Computed properties of MgZn2Be3As3H3 (R3)

This crystal was built from CaBePH (P3m1) by replacing Ca by Mg, then replacing P by As, then replacing 66.7% of the Mg by Zn in an ordered pattern.

The DFT code relaxed the cell in PBEsol, with the DFT code's soft PAW datasets, plane waves to 420 eV, Gaussian smearing of 0.1 eV. A copy was also relaxed with the hybrid HSE06, the machine-learned potential PET-OMat-S and r2SCAN.

Computing times, on virtual CPUs of a shared AMD EPYC server
Method | k-points | One run
PBEsol | 7×7×7 | 50 s on 1 CPU
r2SCAN | 7×7×7 | 52 s on 1 CPU
HSE06 | 7×7×7 | 64 s on 8 CPUs
PET-OMat-S | n/a | under 1 s on 1 CPU
One run is the wall time to compute the 12-atom cell from scratch, at fixed geometry with those k-points, plus any analysis of its bands, orbitals and charges, which differs between methods.

A machine-learned potential finds that this structure, once disturbed, distorts and gains at least 88 meV per atom. HSE06 tends to make a metal's bands too wide and its moments too large, so a GGA is often nearer to measurement. The density of states is a broadened average over interpolated bands, and can be 20% or more from the value at the Fermi level itself.

data_MgZn2Be3As3H3
_symmetry_space_group_name_H-M 'R3'
_symmetry_Int_Tables_number 146
_cell_length_a 6.276
_cell_length_b 6.276
_cell_length_c 13.188
_cell_angle_alpha 90
_cell_angle_beta 90
_cell_angle_gamma 120
loop_
_atom_site_label
_atom_site_fract_x
_atom_site_fract_y
_atom_site_fract_z
H1 0.0436 0.3909 0.0294
Be1 0.0198 0.3455 0.1388
As1 0.3428 0.3247 0.1964
Zn1 0 0 0.9986
Zn2 0 0 0.3188
Mg1 0 0 0.6753

Property | PBEsol | HSE06 | PET-OMat-S | r2SCAN
Formation energy (eV/atom) | 0.020 | −0.020 | 0.030 | −0.014
Volume per atom (Å³) | 12.50 | 13.11 | 13.25 | 13.27
Density of states within 0.4 eV of E_F (states/eV per atom) | 0.14 | 0.09 | n/a | 0.10

It has no band gap in PBEsol. It has none in HSE06 either.

At 0 K, PBEsol finds it unstable, with imaginary vibration at the zone centre (down to 67i cm⁻¹).